Relaxed structures: Ga7AlN6P2

In Ga7AlN6P2, one P atom in 8 (next to 1 Al and 3 Ga) was replaced by S or Sn. All runs used one cell of 64 atoms, in which the atoms and the lattice relaxed.

Ga7AlN6P2 (P3m1), relaxed in r2SCAN:
{"group": "P3m1", "cell": {"a": 3.325, "c": 22.081}, "sites": [["Al", "1c", "2/3", "1/3", 0.7568], ["Ga", "1b", "1/3", "2/3", 0.1398], ["Ga", "1b", "1/3", "2/3", 0.3696], ["Ga", "1b", "1/3", "2/3", 0.5996], ["Ga", "1b", "1/3", "2/3", 0.8686], ["Ga", "1c", "2/3", "1/3", 0.0246], ["Ga", "1c", "2/3", "1/3", 0.2546], ["Ga", "1c", "2/3", "1/3", 0.4848], ["N", "1b", "1/3", "2/3", 0.0507], ["N", "1b", "1/3", "2/3", 0.2809], ["N", "1b", "1/3", "2/3", 0.5114], ["N", "1b", "1/3", "2/3", 0.7794], ["N", "1c", "2/3", "1/3", 0.1658], ["N", "1c", "2/3", "1/3", 0.3962], ["P", "1c", "2/3", "1/3", 0.6497], ["P", "1c", "2/3", "1/3", 0.9176]]}

Ga7AlN6P2 (P3m1), relaxed in PBEsol:
{"group": "P3m1", "cell": {"a": 3.317, "c": 22.139}, "sites": [["Al", "1b", "1/3", "2/3", 0.757], ["Ga", "1b", "1/3", "2/3", 0.0251], ["Ga", "1b", "1/3", "2/3", 0.2546], ["Ga", "1b", "1/3", "2/3", 0.4844], ["Ga", "1c", "2/3", "1/3", 0.1399], ["Ga", "1c", "2/3", "1/3", 0.3694], ["Ga", "1c", "2/3", "1/3", 0.5989], ["Ga", "1c", "2/3", "1/3", 0.8681], ["N", "1b", "1/3", "2/3", 0.1658], ["N", "1b", "1/3", "2/3", 0.3961], ["N", "1c", "2/3", "1/3", 0.0509], ["N", "1c", "2/3", "1/3", 0.2809], ["N", "1c", "2/3", "1/3", 0.5112], ["N", "1c", "2/3", "1/3", 0.7793], ["P", "1b", "1/3", "2/3", 0.65], ["P", "1b", "1/3", "2/3", 0.9181]]}

Ga7AlN6P2 (P3m1), relaxed in HSE06:
{"group": "P3m1", "cell": {"a": 3.326, "c": 22.063}, "sites": [["Al", "1b", "1/3", "2/3", 0.7566], ["Ga", "1b", "1/3", "2/3", 0.0247], ["Ga", "1b", "1/3", "2/3", 0.2548], ["Ga", "1b", "1/3", "2/3", 0.4848], ["Ga", "1c", "2/3", "1/3", 0.1399], ["Ga", "1c", "2/3", "1/3", 0.3697], ["Ga", "1c", "2/3", "1/3", 0.5995], ["Ga", "1c", "2/3", "1/3", 0.8683], ["N", "1b", "1/3", "2/3", 0.1659], ["N", "1b", "1/3", "2/3", 0.3961], ["N", "1c", "2/3", "1/3", 0.051], ["N", "1c", "2/3", "1/3", 0.281], ["N", "1c", "2/3", "1/3", 0.5111], ["N", "1c", "2/3", "1/3", 0.7792], ["P", "1b", "1/3", "2/3", 0.6496], ["P", "1b", "1/3", "2/3", 0.9177]]}

Ga7AlN6P2 (P3m1), relaxed in HSEsol:
{"group": "P3m1", "cell": {"a": 3.301, "c": 21.923}, "sites": [["Al", "1c", "2/3", "1/3", 0.7567], ["Ga", "1b", "1/3", "2/3", 0.1401], ["Ga", "1b", "1/3", "2/3", 0.3696], ["Ga", "1b", "1/3", "2/3", 0.5991], ["Ga", "1b", "1/3", "2/3", 0.8684], ["Ga", "1c", "2/3", "1/3", 0.025], ["Ga", "1c", "2/3", "1/3", 0.2548], ["Ga", "1c", "2/3", "1/3", 0.4845], ["N", "1b", "1/3", "2/3", 0.0512], ["N", "1b", "1/3", "2/3", 0.2809], ["N", "1b", "1/3", "2/3", 0.5107], ["N", "1b", "1/3", "2/3", 0.7794], ["N", "1c", "2/3", "1/3", 0.166], ["N", "1c", "2/3", "1/3", 0.3959], ["P", "1c", "2/3", "1/3", 0.6494], ["P", "1c", "2/3", "1/3", 0.9181]]}

S substituting for P (next to 1 Al and 3 Ga) in Ga7AlN6P2 (P3m1), 1 in 8, relaxed in r2SCAN:
{"group": "P3m1", "cell": {"a": 6.656, "c": 22.101}, "sites": [["Al", "1a", 0, 0, 0.2398], ["Al", "3d", 0.5006, 0.0011, 0.2421], ["Ga", "1a", 0, 0, 0.5155], ["Ga", "1a", 0, 0, 0.7458], ["Ga", "1a", 0, 0, 0.9756], ["Ga", "1c", "2/3", "1/3", 0.1308], ["Ga", "1c", "2/3", "1/3", 0.402], ["Ga", "1c", "2/3", "1/3", 0.6307], ["Ga", "1c", "2/3", "1/3", 0.8606], ["Ga", "3d", 0.0001, 0.5, 0.9756], ["Ga", "3d", 0.1667, 0.3333, 0.8606], ["Ga", "3d", 0.1667, 0.3334, 0.6308], ["Ga", "3d", 0.1668, 0.3337, 0.131], ["Ga", "3d", 0.1716, 0.3432, 0.4003], ["Ga", "3d", 0.5, 0, 0.7457], ["Ga", "3d", 0.5002, 0.0005, 0.5157], ["N", "1a", 0, 0, 0.6036], ["N", "1a", 0, 0, 0.8344], ["N", "1c", "2/3", "1/3", 0.2204], ["N", "1c", "2/3", "1/3", 0.4894], ["N", "1c", "2/3", "1/3", 0.7191], ["N", "1c", "2/3", "1/3", 0.9495], ["N", "3d", 0.0004, 0.5002, 0.6038], ["N", "3d", 0.1661, 0.3321, 0.4877], ["N", "3d", 0.1661, 0.3321, 0.2213], ["N", "3d", 0.1666, 0.3333, 0.7192], ["N", "3d", 0.1666, 0.3333, 0.9495], ["N", "3d", 0.5, 0, 0.8344], ["P", "1a", 0, 0, 0.0829], ["P", "3d", 0.0002, 0.5001, 0.0827], ["P", "3d", 0.5025, 0.0051, 0.3498], ["S", "1a", 0, 0, 0.3491]]}

S substituting for P (next to 1 Al and 3 Ga) in Ga7AlN6P2 (P3m1), 1 in 8, relaxed in PBEsol:
{"group": "P3m1", "cell": {"a": 6.638, "c": 22.142}, "sites": [["Al", "1a", 0, 0, 0.2404], ["Al", "3d", 0.5006, 0.0011, 0.2424], ["Ga", "1a", 0, 0, 0.5156], ["Ga", "1a", 0, 0, 0.7456], ["Ga", "1a", 0, 0, 0.9752], ["Ga", "1c", "2/3", "1/3", 0.1313], ["Ga", "1c", "2/3", "1/3", 0.4027], ["Ga", "1c", "2/3", "1/3", 0.6307], ["Ga", "1c", "2/3", "1/3", 0.8603], ["Ga", "3d", 0.0001, 0.5, 0.9751], ["Ga", "3d", 0.1667, 0.3333, 0.8603], ["Ga", "3d", 0.1667, 0.3333, 0.6308], ["Ga", "3d", 0.1668, 0.3337, 0.1318], ["Ga", "3d", 0.1716, 0.3433, 0.4006], ["Ga", "3d", 0.5, 0.0001, 0.7456], ["Ga", "3d", 0.5001, 0.0001, 0.5158], ["N", "1a", 0, 0, 0.6037], ["N", "1a", 0, 0, 0.8343], ["N", "1c", "2/3", "1/3", 0.2204], ["N", "1c", "2/3", "1/3", 0.4899], ["N", "1c", "2/3", "1/3", 0.7191], ["N", "1c", "2/3", "1/3", 0.9493], ["N", "3d", 0.0005, 0.5002, 0.6039], ["N", "3d", 0.1661, 0.3322, 0.488], ["N", "3d", 0.1662, 0.3324, 0.2215], ["N", "3d", 0.1666, 0.3333, 0.7192], ["N", "3d", 0.1666, 0.3333, 0.9493], ["N", "3d", 0.5, 0, 0.8343], ["P", "1a", 0, 0, 0.0824], ["P", "3d", 0.0004, 0.5002, 0.082], ["P", "3d", 0.503, 0.006, 0.3496], ["S", "1a", 0, 0, 0.3488]]}

S substituting for P (next to 1 Al and 3 Ga) in Ga7AlN6P2 (P3m1), 1 in 8, relaxed in HSE06:
{"group": "P3m1", "cell": {"a": 6.654, "c": 22.114}, "sites": [["Al", "1a", 0, 0, 0.2397], ["Al", "3d", 0.5006, 0.0011, 0.242], ["Ga", "1a", 0, 0, 0.5158], ["Ga", "1a", 0, 0, 0.7457], ["Ga", "1a", 0, 0, 0.9751], ["Ga", "1c", "2/3", "1/3", 0.131], ["Ga", "1c", "2/3", "1/3", 0.4025], ["Ga", "1c", "2/3", "1/3", 0.6308], ["Ga", "1c", "2/3", "1/3", 0.8603], ["Ga", "3d", 0.0001, 0.5, 0.975], ["Ga", "3d", 0.1667, 0.3333, 0.8603], ["Ga", "3d", 0.1667, 0.3334, 0.6309], ["Ga", "3d", 0.1669, 0.3338, 0.1313], ["Ga", "3d", 0.1715, 0.3429, 0.4007], ["Ga", "3d", 0.5, 0, 0.7456], ["Ga", "3d", 0.5002, 0.0004, 0.5159], ["N", "1a", 0, 0, 0.6038], ["N", "1a", 0, 0, 0.8342], ["N", "1c", "2/3", "1/3", 0.2205], ["N", "1c", "2/3", "1/3", 0.4898], ["N", "1c", "2/3", "1/3", 0.7191], ["N", "1c", "2/3", "1/3", 0.9492], ["N", "3d", 0, 0.5, 0.8342], ["N", "3d", 0.0004, 0.5002, 0.604], ["N", "3d", 0.1661, 0.3321, 0.2214], ["N", "3d", 0.1661, 0.3322, 0.4881], ["N", "3d", 0.1666, 0.3333, 0.7192], ["N", "3d", 0.1666, 0.3333, 0.9491], ["P", "1a", 0, 0, 0.0827], ["P", "3d", 0.0002, 0.5001, 0.0824], ["P", "3d", 0.5026, 0.0052, 0.3499], ["S", "1a", 0, 0, 0.3493]]}

S substituting for P (next to 1 Al and 3 Ga) in Ga7AlN6P2 (P3m1), 1 in 8, relaxed in HSEsol:
{"group": "P3m1", "cell": {"a": 6.603, "c": 21.968}, "sites": [["Al", "1a", 0, 0, 0.2399], ["Al", "3d", 0.5006, 0.0012, 0.242], ["Ga", "1a", 0, 0, 0.516], ["Ga", "1a", 0, 0, 0.7456], ["Ga", "1a", 0, 0, 0.9749], ["Ga", "1c", "2/3", "1/3", 0.1309], ["Ga", "1c", "2/3", "1/3", 0.4029], ["Ga", "1c", "2/3", "1/3", 0.6309], ["Ga", "1c", "2/3", "1/3", 0.8602], ["Ga", "3d", 0.0001, 0.5, 0.9749], ["Ga", "3d", 0.1667, 0.3333, 0.8602], ["Ga", "3d", 0.1667, 0.3333, 0.631], ["Ga", "3d", 0.1668, 0.3337, 0.1312], ["Ga", "3d", 0.1714, 0.3429, 0.401], ["Ga", "3d", 0.5, 0.0001, 0.7456], ["Ga", "3d", 0.5001, 0.0003, 0.5161], ["N", "1a", 0, 0, 0.604], ["N", "1a", 0, 0, 0.8342], ["N", "1c", "2/3", "1/3", 0.2201], ["N", "1c", "2/3", "1/3", 0.4902], ["N", "1c", "2/3", "1/3", 0.7192], ["N", "1c", "2/3", "1/3", 0.949], ["N", "3d", 0.0004, 0.5002, 0.6042], ["N", "3d", 0.1661, 0.3322, 0.2212], ["N", "3d", 0.1661, 0.3322, 0.4884], ["N", "3d", 0.1666, 0.3333, 0.7193], ["N", "3d", 0.1666, 0.3333, 0.949], ["N", "3d", 0.5, 0, 0.8342], ["P", "1a", 0, 0, 0.0823], ["P", "3d", 0.0003, 0.5001, 0.082], ["P", "3d", 0.5027, 0.0054, 0.3499], ["S", "1a", 0, 0, 0.3494]]}

Sn substituting for P (next to 1 Al and 3 Ga) in Ga7AlN6P2 (P3m1), 1 in 8, relaxed in r2SCAN:
{"group": "P3m1", "cell": {"a": 6.593, "c": 22.552}, "sites": [["Al", "1a", 0, 0, 0.2351], ["Al", "3d", 0.5007, 0.0015, 0.2383], ["Ga", "1a", 0, 0, 0.5196], ["Ga", "1a", 0, 0, 0.7466], ["Ga", "1a", 0, 0, 0.9736], ["Ga", "1c", "2/3", "1/3", 0.1272], ["Ga", "1c", "2/3", "1/3", 0.4008], ["Ga", "1c", "2/3", "1/3", 0.6349], ["Ga", "1c", "2/3", "1/3", 0.8595], ["Ga", "3d", 0.0006, 0.5003, 0.7469], ["Ga", "3d", 0.166, 0.332, 0.6335], ["Ga", "3d", 0.1665, 0.333, 0.8597], ["Ga", "3d", 0.1683, 0.3366, 0.1273], ["Ga", "3d", 0.1994, 0.3988, 0.4106], ["Ga", "3d", 0.5, 0.0001, 0.9727], ["Ga", "3d", 0.5008, 0.0016, 0.5212], ["N", "1a", 0, 0, 0.6077], ["N", "1a", 0, 0, 0.8339], ["N", "1c", "2/3", "1/3", 0.2139], ["N", "1c", "2/3", "1/3", 0.4894], ["N", "1c", "2/3", "1/3", 0.7216], ["N", "1c", "2/3", "1/3", 0.9468], ["N", "3d", 0.0003, 0.5001, 0.8341], ["N", "3d", 0.1664, 0.3328, 0.4966], ["N", "3d", 0.1664, 0.3328, 0.9471], ["N", "3d", 0.1668, 0.3336, 0.7208], ["N", "3d", 0.1682, 0.3363, 0.2143], ["N", "3d", 0.5012, 0.0023, 0.608], ["P", "1a", 0, 0, 0.0791], ["P", "3d", 0.5003, 0.0007, 0.0773], ["P", "3d", 0.5034, 0.0067, 0.3444], ["Sn", "1a", 0, 0, 0.351]]}

Sn substituting for P (next to 1 Al and 3 Ga) in Ga7AlN6P2 (P3m1), 1 in 8, relaxed in PBEsol:
{"group": "P3m1", "cell": {"a": 6.577, "c": 22.599}, "sites": [["Al", "1a", 0, 0, 0.2343], ["Al", "3d", 0.5006, 0.0013, 0.2386], ["Ga", "1a", 0, 0, 0.5197], ["Ga", "1a", 0, 0, 0.7466], ["Ga", "1a", 0, 0, 0.9734], ["Ga", "1c", "2/3", "1/3", 0.1278], ["Ga", "1c", "2/3", "1/3", 0.4024], ["Ga", "1c", "2/3", "1/3", 0.6349], ["Ga", "1c", "2/3", "1/3", 0.8594], ["Ga", "3d", 0.0006, 0.5003, 0.7469], ["Ga", "3d", 0.1661, 0.3321, 0.6337], ["Ga", "3d", 0.1665, 0.3329, 0.8596], ["Ga", "3d", 0.1687, 0.3374, 0.1277], ["Ga", "3d", 0.1977, 0.3953, 0.4108], ["Ga", "3d", 0.5001, 0.0001, 0.9723], ["Ga", "3d", 0.5008, 0.0017, 0.5215], ["N", "1a", 0, 0, 0.6076], ["N", "1a", 0, 0, 0.8337], ["N", "1c", "2/3", "1/3", 0.2142], ["N", "1c", "2/3", "1/3", 0.4902], ["N", "1c", "2/3", "1/3", 0.7215], ["N", "1c", "2/3", "1/3", 0.9466], ["N", "3d", 0.0003, 0.5002, 0.834], ["N", "3d", 0.1664, 0.3328, 0.9469], ["N", "3d", 0.1666, 0.3332, 0.4964], ["N", "3d", 0.1668, 0.3335, 0.7207], ["N", "3d", 0.1683, 0.3367, 0.2145], ["N", "3d", 0.501, 0.002, 0.608], ["P", "1a", 0, 0, 0.0789], ["P", "3d", 0.5006, 0.0012, 0.0768], ["P", "3d", 0.5041, 0.0082, 0.3447], ["Sn", "1a", 0, 0, 0.3498]]}

Sn substituting for P (next to 1 Al and 3 Ga) in Ga7AlN6P2 (P3m1), 1 in 8, relaxed in HSE06:
{"group": "P3m1", "cell": {"a": 6.593, "c": 22.557}, "sites": [["Al", "1a", 0, 0, 0.2348], ["Al", "3d", 0.501, 0.0021, 0.2379], ["Ga", "1a", 0, 0, 0.5202], ["Ga", "1a", 0, 0, 0.7465], ["Ga", "1a", 0, 0, 0.9735], ["Ga", "1c", "2/3", "1/3", 0.1269], ["Ga", "1c", "2/3", "1/3", 0.4007], ["Ga", "1c", "2/3", "1/3", 0.6351], ["Ga", "1c", "2/3", "1/3", 0.8594], ["Ga", "3d", 0.0007, 0.5003, 0.7469], ["Ga", "3d", 0.166, 0.3321, 0.6336], ["Ga", "3d", 0.1664, 0.3328, 0.8596], ["Ga", "3d", 0.1685, 0.3369, 0.1271], ["Ga", "3d", 0.1998, 0.3996, 0.4114], ["Ga", "3d", 0.5, 0, 0.9725], ["Ga", "3d", 0.5007, 0.0013, 0.5215], ["N", "1a", 0, 0, 0.6084], ["N", "1a", 0, 0, 0.8337], ["N", "1c", "2/3", "1/3", 0.2137], ["N", "1c", "2/3", "1/3", 0.4894], ["N", "1c", "2/3", "1/3", 0.7217], ["N", "1c", "2/3", "1/3", 0.9466], ["N", "3d", 0.0003, 0.5001, 0.834], ["N", "3d", 0.166, 0.3321, 0.4974], ["N", "3d", 0.1664, 0.3327, 0.9468], ["N", "3d", 0.1669, 0.3337, 0.7209], ["N", "3d", 0.1682, 0.3365, 0.2141], ["N", "3d", 0.5013, 0.0025, 0.6082], ["P", "1a", 0, 0, 0.079], ["P", "3d", 0.5004, 0.0008, 0.077], ["P", "3d", 0.5026, 0.0051, 0.3443], ["Sn", "1a", 0, 0, 0.3505]]}

Sn substituting for P (next to 1 Al and 3 Ga) in Ga7AlN6P2 (P3m1), 1 in 8, relaxed in HSEsol:
{"group": "P3m1", "cell": {"a": 6.54, "c": 22.409}, "sites": [["Al", "1a", 0, 0, 0.2351], ["Al", "3d", 0.5011, 0.0021, 0.2382], ["Ga", "1a", 0, 0, 0.5204], ["Ga", "1a", 0, 0, 0.7464], ["Ga", "1a", 0, 0, 0.9732], ["Ga", "1c", "2/3", "1/3", 0.1269], ["Ga", "1c", "2/3", "1/3", 0.4011], ["Ga", "1c", "2/3", "1/3", 0.6351], ["Ga", "1c", "2/3", "1/3", 0.8592], ["Ga", "3d", 0.0007, 0.5003, 0.7468], ["Ga", "3d", 0.1661, 0.3322, 0.6337], ["Ga", "3d", 0.1664, 0.3328, 0.8594], ["Ga", "3d", 0.1685, 0.337, 0.1273], ["Ga", "3d", 0.1995, 0.399, 0.4117], ["Ga", "3d", 0.5, 0, 0.9722], ["Ga", "3d", 0.5008, 0.0016, 0.5216], ["N", "1a", 0, 0, 0.6085], ["N", "1a", 0, 0, 0.8336], ["N", "1c", "2/3", "1/3", 0.2133], ["N", "1c", "2/3", "1/3", 0.4895], ["N", "1c", "2/3", "1/3", 0.7218], ["N", "1c", "2/3", "1/3", 0.9463], ["N", "3d", 0.0003, 0.5002, 0.8339], ["N", "3d", 0.166, 0.332, 0.4977], ["N", "3d", 0.1663, 0.3327, 0.9466], ["N", "3d", 0.1669, 0.3338, 0.7209], ["N", "3d", 0.1682, 0.3365, 0.214], ["N", "3d", 0.5013, 0.0025, 0.6083], ["P", "1a", 0, 0, 0.0787], ["P", "3d", 0.5003, 0.0006, 0.0766], ["P", "3d", 0.5028, 0.0056, 0.3444], ["Sn", "1a", 0, 0, 0.3508]]}
